Relaxed structures: CoAgSi2

In CoAgSi2 at 6 GPa, every Co atom was replaced by Fe or Rh. Each began in the structure of CoAgSi2, and the atoms and the lattice relaxed at 6 GPa within its symmetry.

CoAgSi2 (Pmn21), at 6 GPa, relaxed in PBEsol (VASP):
{"group": "Pmn2_1", "cell": {"a": 3.103, "b": 5.643, "c": 6.04}, "sites": [["Ag", "2a", 0, 0.7812, 0.8199], ["Co", "2a", 0, 0.2572, 0.6923], ["Si", "2a", 0, 0.4491, 0.0627], ["Si", "2a", 0, 0.8916, 0.4251]]}

FeAgSi2 (Pmn21), at 6 GPa, spin-polarized, relaxed in PBEsol (VASP):
{"group": "Pmn2_1", "cell": {"a": 3.105, "b": 5.558, "c": 6.15}, "sites": [["Ag", "2a", 0, 0.7736, 0.8152], ["Fe", "2a", 0, 0.2604, 0.6966], ["Si", "2a", 0, 0.447, 0.0578], ["Si", "2a", 0, 0.9014, 0.4304]]}

RhAgSi2 (Pmn21), at 6 GPa, relaxed in PBEsol (VASP):
{"group": "Pmn2_1", "cell": {"a": 3.345, "b": 5.571, "c": 6.155}, "sites": [["Ag", "2a", 0, 0.7674, 0.8163], ["Rh", "2a", 0, 0.2529, 0.6892], ["Si", "2a", 0, 0.4356, 0.0667], ["Si", "2a", 0, 0.907, 0.4278]]}
